Relaxed structures: Ga2Al2NP3

One point defect at a time was put into Ga2Al2NP3: Al vacancy (next to 2 N); Ga-on-P antisite (site 3 of 3); Ga vacancy (next to 1 N). The perfect cell has 32 atoms. Its lattice was held, and the atoms relaxed.

A neutral Al vacancy (next to 2 N) in Ga2Al2NP3 (P1), 32-atom cell, relaxed in r2SCAN (doubtful: the result may have an error that comes from the set-up or the analysis):
31
Lattice="4.9687 -1.8312 6.2403 6.1035 5.4941 -0.0244 -1.1349 7.3256 6.265" pbc="T T T"
Al 2.586 1.91 1.833
P 5.075 5.479 2.107
Ga 5.945 3.602 3.196
Ga 5.908 7.417 3.183
N 1.623 2.374 3.311
N 1.705 5.588 3.539
Al 2.083 3.809 4.362
Al 2.064 7.323 4.441
P 4.128 -0.01 4.994
P 4.399 3.675 4.963
P 4.392 7.321 4.978
Ga 4.889 1.8 6.241
Ga 10.979 3.718 6.229
Ga 5.086 5.499 6.232
Ga 4.946 9.168 6.283
P 7.205 1.871 6.56
P 7.355 5.489 6.631
P 7.232 9.115 6.553
P 1.077 7.319 6.691
Al 7.64 3.698 8.092
Al 1.491 5.399 8.09
Al 7.54 7.294 8.084
P 3.801 1.881 8.286
P 3.892 5.494 8.258
P 3.813 9.12 8.294
Ga 4.715 3.687 9.439
Ga 4.621 7.311 9.516
N 6.616 10.435 9.539
N 6.62 7.223 9.795
Al 7.028 8.999 10.611
P 9.331 9.144 11.222

A neutral Al vacancy (next to 2 N) in Ga2Al2NP3 (P1), 32-atom cell, relaxed in PBEsol (doubtful: the result may have an error that comes from the set-up or the analysis):
31
Lattice="4.9516 -1.8294 6.2218 6.091 5.4864 -0.0317 -1.1398 7.3149 6.2525" pbc="T T T"
Al 2.58 1.9 1.831
P 5.065 5.475 2.093
Ga 5.935 3.6 3.185
Ga 5.894 7.403 3.173
N 1.62 2.366 3.315
N 1.7 5.586 3.532
Al 2.081 3.815 4.352
Al 2.055 7.31 4.435
P 3.978 -0.013 4.919
P 4.393 3.67 4.953
P 4.382 7.308 4.966
Ga 4.859 1.743 6.194
Ga 10.93 3.752 6.175
Ga 5.11 5.487 6.224
Ga 4.94 9.156 6.274
P 7.172 1.866 6.539
P 7.227 9.103 6.539
P 7.393 5.484 6.572
P 1.051 7.311 6.67
Al 7.616 3.696 8.065
Al 1.485 5.403 8.08
Al 7.509 7.273 8.067
P 3.88 5.497 8.239
P 3.784 1.88 8.257
P 3.796 9.104 8.285
Ga 4.699 3.677 9.412
Ga 4.602 7.299 9.52
N 6.599 10.427 9.523
N 6.59 7.207 9.78
Al 7.006 8.978 10.586
P 9.304 9.133 11.187

A neutral Ga-on-P antisite (site 3 of 3) in Ga2Al2NP3 (P1), 32-atom cell, relaxed in r2SCAN:
32
Lattice="4.9687 -1.8312 6.2403 6.1035 5.4941 -0.0244 -1.1349 7.3256 6.265" pbc="T T T"
Ga 6.072 5.624 0.15
Al 2.653 1.813 1.866
P 4.985 5.486 2.133
Ga 5.787 3.572 3.161
Ga 5.782 7.366 3.201
N 1.628 1.892 3.5
N 7.734 3.584 3.461
N 1.711 5.51 3.516
Al 8.07 5.469 4.313
Al 2.056 3.651 4.406
Al 2.099 7.35 4.397
Ga 4.309 0.003 4.733
P 4.353 3.469 4.983
P 4.358 7.328 5.006
Ga 4.867 5.415 6.218
Ga 4.882 9.249 6.204
Ga 4.992 1.699 6.393
P 7.274 1.802 6.633
P 7.168 5.472 6.59
P 7.182 9.19 6.593
P 1.119 7.34 6.661
Al 7.618 7.331 7.981
Al 7.593 3.668 8.051
Al 1.496 5.496 8.099
P 3.882 9.119 8.233
P 3.861 1.873 8.343
P 3.881 5.506 8.255
Ga 4.709 3.724 9.439
Ga 4.828 7.326 9.375
N 6.786 7.327 9.707
Al 7.054 9.152 10.619
P 9.342 9.348 11.209

A neutral Ga-on-P antisite (site 3 of 3) in Ga2Al2NP3 (P1), 32-atom cell, relaxed in PBEsol:
32
Lattice="4.9516 -1.8294 6.2218 6.091 5.4864 -0.0317 -1.1398 7.3149 6.2525" pbc="T T T"
Ga 6.05 5.639 0.14
Al 2.642 1.8 1.874
P 4.968 5.478 2.131
Ga 5.768 3.562 3.153
Ga 5.762 7.362 3.193
N 1.615 1.889 3.506
N 7.709 3.579 3.458
N 1.707 5.501 3.515
Al 8.024 5.463 4.277
Al 2.042 3.652 4.39
Al 2.089 7.336 4.378
Ga 4.286 0.001 4.679
P 4.336 3.45 4.971
P 4.344 7.318 4.997
Ga 4.849 5.399 6.198
Ga 4.861 9.249 6.183
Ga 4.979 1.669 6.366
P 7.266 1.787 6.61
P 7.154 5.46 6.562
P 1.108 7.33 6.639
P 7.162 9.187 6.573
Al 7.598 7.321 7.949
Al 7.564 3.657 8.027
Al 1.48 5.497 8.094
P 3.863 5.505 8.239
P 3.862 9.097 8.213
P 3.847 1.875 8.318
Ga 4.837 7.316 9.343
Ga 4.696 3.721 9.417
N 6.779 7.313 9.682
Al 7.027 9.135 10.583
P 9.311 9.347 11.17

A neutral Ga vacancy (next to 1 N) in Ga2Al2NP3 (P1), 32-atom cell, relaxed in r2SCAN (doubtful: the result may have an error that comes from the set-up or the analysis):
31
Lattice="4.9687 -1.8312 6.2403 6.1035 5.4941 -0.0244 -1.1349 7.3256 6.265" pbc="T T T"
Al 2.584 1.868 1.847
P 5.008 5.494 1.954
Ga 5.797 3.66 3.228
Ga 5.783 7.35 3.174
N 1.636 1.879 3.526
N 7.762 3.674 3.485
N 1.687 5.499 3.485
P 4.508 0.115 4.24
Al 8.186 5.521 4.319
Al 2.025 3.709 4.422
Al 2.076 7.445 4.363
P 4.349 7.293 5.015
P 4.324 3.725 5.055
Ga 4.926 1.745 6.071
Ga 4.9 5.556 6.421
Ga 4.853 9.032 6.448
P 7.214 1.816 6.578
P 7.242 5.508 6.598
P 1.121 7.368 6.633
P 7.159 9.156 6.658
Al 7.58 3.659 8.024
Al 1.471 5.495 8.096
Al 7.635 7.322 8.082
P 3.917 1.813 8.155
P 3.82 5.63 8.489
P 3.757 8.939 8.687
Ga 4.679 3.668 9.409
N 6.915 7.318 9.783
Al 7.06 9.016 10.614
P 9.344 9.076 11.263
Ga 3.843 5.476 12.42

A neutral Ga vacancy (next to 1 N) in Ga2Al2NP3 (P1), 32-atom cell, relaxed in PBEsol (doubtful: the result may have an error that comes from the set-up or the analysis):
31
Lattice="4.9516 -1.8294 6.2218 6.091 5.4864 -0.0317 -1.1398 7.3149 6.2525" pbc="T T T"
Al 2.592 1.854 1.842
P 5 5.494 1.928
Ga 5.776 3.654 3.198
Ga 5.778 7.336 3.167
N 1.643 1.865 3.528
N 7.738 3.648 3.479
N 1.68 5.498 3.489
P 4.507 0.033 4.206
Al 8.167 5.489 4.295
Al 2.053 7.421 4.349
Al 2.021 3.695 4.404
P 4.316 3.724 5.039
P 4.332 7.289 5
Ga 4.918 1.719 6.036
Ga 4.88 5.561 6.427
Ga 4.827 9.042 6.437
P 7.2 1.81 6.553
P 7.224 5.497 6.575
P 1.099 7.35 6.615
P 7.148 9.14 6.626
Al 7.557 3.653 8.011
P 3.905 1.814 8.132
Al 1.456 5.489 8.081
Al 7.61 7.31 8.063
P 3.799 5.679 8.545
P 3.762 8.923 8.638
Ga 4.658 3.663 9.399
N 6.866 7.303 9.757
Al 7.018 9.02 10.563
P 9.303 9.068 11.225
Ga 3.791 5.537 12.335
